Relaxed structures: Ni3Mn

In Ni3Mn, every Ni atom was replaced by Al, Ti or Zn. Each began in the structure of Ni3Mn, and the atoms and the lattice relaxed within its symmetry.

Ni3Mn (Pm-3m), spin-polarized, relaxed in AM05 (VASP):
{"group": "Pm-3m", "cell": {"a": 3.5}, "sites": [["Mn", "1a", 0, 0, 0], ["Ni", "3c", 0, 0.5, 0.5]]}

Al3Mn (Pm-3m), spin-polarized, relaxed in r2SCAN (VASP) (doubtful):
{"group": "Pm-3m", "cell": {"a": 3.904}, "sites": [["Al", "3c", 0, 0.5, 0.5], ["Mn", "1a", 0, 0, 0]]}

Ti3Mn (Pm-3m), spin-polarized, unstable to distortion according to a learned potential, relaxed in AM05 (VASP):
{"group": "Pm-3m", "cell": {"a": 3.929}, "sites": [["Mn", "1a", 0, 0, 0], ["Ti", "3c", 0, 0.5, 0.5]]}

Ti3Mn (Pm-3m), spin-polarized, unstable to distortion according to a learned potential, relaxed in r2SCAN (VASP) (doubtful):
{"group": "Pm-3m", "cell": {"a": 4.08}, "sites": [["Mn", "1a", 0, 0, 0], ["Ti", "3c", 0, 0.5, 0.5]]}

Zn3Mn (Pm-3m), held on the lattice of Ni3Mn, spin-polarized, relaxed in PBEsol (our DFT code):
{"group": "Pm-3m", "cell": {"a": 3.504}, "sites": [["Mn", "1a", 0, 0, 0], ["Zn", "3c", 0, 0.5, 0.5]]}

Zn3Mn (Pm-3m), held on the lattice of Ni3Mn, spin-polarized, relaxed in r2SCAN (VASP) (doubtful):
{"group": "Pm-3m", "cell": {"a": 3.549}, "sites": [["Mn", "1a", 0, 0, 0], ["Zn", "3c", 0, 0.5, 0.5]]}
